Relaxed structures: NiZnSn2

Hydrostatic pressure was applied to NiZnSn2. The atoms and the lattice relaxed at each pressure.

NiZnSn2 (P-3m1), relaxed in PBEsol (VASP):
{"group": "P-3m1", "cell": {"a": 4.164, "c": 4.978}, "sites": [["Ni", "1b", 0, 0, 0.5], ["Sn", "2d", "1/3", "2/3", 0.2909], ["Zn", "1a", 0, 0, 0]]}

NiZnSn2 (P-3m1), relaxed in r2SCAN (VASP):
{"group": "P-3m1", "cell": {"a": 4.186, "c": 5.021}, "sites": [["Ni", "1b", 0, 0, 0.5], ["Sn", "2d", "1/3", "2/3", 0.2939], ["Zn", "1a", 0, 0, 0]]}

NiZnSn2 (P-3m1), relaxed in LDA (CP2K):
{"group": "P-3m1", "cell": {"a": 4.13, "c": 4.899}, "sites": [["Ni", "1b", 0, 0, 0.5], ["Sn", "2d", "1/3", "2/3", 0.2902], ["Zn", "1a", 0, 0, 0]]}

NiZnSn2 (P-3m1), at 2.5 GPa, relaxed in PBEsol (VASP):
{"group": "P-3m1", "cell": {"a": 4.126, "c": 4.935}, "sites": [["Ni", "1b", 0, 0, 0.5], ["Sn", "2d", "1/3", "2/3", 0.2887], ["Zn", "1a", 0, 0, 0]]}

NiZnSn2 (P-3m1), at 2.5 GPa, relaxed in r2SCAN (VASP):
{"group": "P-3m1", "cell": {"a": 4.147, "c": 4.976}, "sites": [["Ni", "1b", 0, 0, 0.5], ["Sn", "2d", "1/3", "2/3", 0.2915], ["Zn", "1a", 0, 0, 0]]}

NiZnSn2 (P-3m1), at 2.5 GPa, relaxed in LDA (CP2K):
{"group": "P-3m1", "cell": {"a": 4.095, "c": 4.863}, "sites": [["Ni", "1b", 0, 0, 0.5], ["Sn", "2d", "1/3", "2/3", 0.2884], ["Zn", "1a", 0, 0, 0]]}

NiZnSn2 (P-3m1), at 5 GPa, relaxed in PBEsol (VASP):
{"group": "P-3m1", "cell": {"a": 4.094, "c": 4.899}, "sites": [["Ni", "1b", 0, 0, 0.5], ["Sn", "2d", "1/3", "2/3", 0.2869], ["Zn", "1a", 0, 0, 0]]}

NiZnSn2 (P-3m1), at 5 GPa, relaxed in r2SCAN (VASP):
{"group": "P-3m1", "cell": {"a": 4.114, "c": 4.937}, "sites": [["Ni", "1b", 0, 0, 0.5], ["Sn", "2d", "1/3", "2/3", 0.2895], ["Zn", "1a", 0, 0, 0]]}

NiZnSn2 (P-3m1), at 5 GPa, relaxed in LDA (CP2K):
{"group": "P-3m1", "cell": {"a": 4.064, "c": 4.83}, "sites": [["Ni", "1b", 0, 0, 0.5], ["Sn", "2d", "1/3", "2/3", 0.2868], ["Zn", "1a", 0, 0, 0]]}

NiZnSn2 (P-3m1), at 7.5 GPa, relaxed in PBEsol (VASP):
{"group": "P-3m1", "cell": {"a": 4.064, "c": 4.866}, "sites": [["Ni", "1b", 0, 0, 0.5], ["Sn", "2d", "1/3", "2/3", 0.2854], ["Zn", "1a", 0, 0, 0]]}

NiZnSn2 (P-3m1), at 7.5 GPa, relaxed in r2SCAN (VASP):
{"group": "P-3m1", "cell": {"a": 4.085, "c": 4.901}, "sites": [["Ni", "1b", 0, 0, 0.5], ["Sn", "2d", "1/3", "2/3", 0.2878], ["Zn", "1a", 0, 0, 0]]}

NiZnSn2 (P-3m1), at 7.5 GPa, relaxed in LDA (CP2K):
{"group": "P-3m1", "cell": {"a": 4.036, "c": 4.801}, "sites": [["Ni", "1b", 0, 0, 0.5], ["Sn", "2d", "1/3", "2/3", 0.2854], ["Zn", "1a", 0, 0, 0]]}
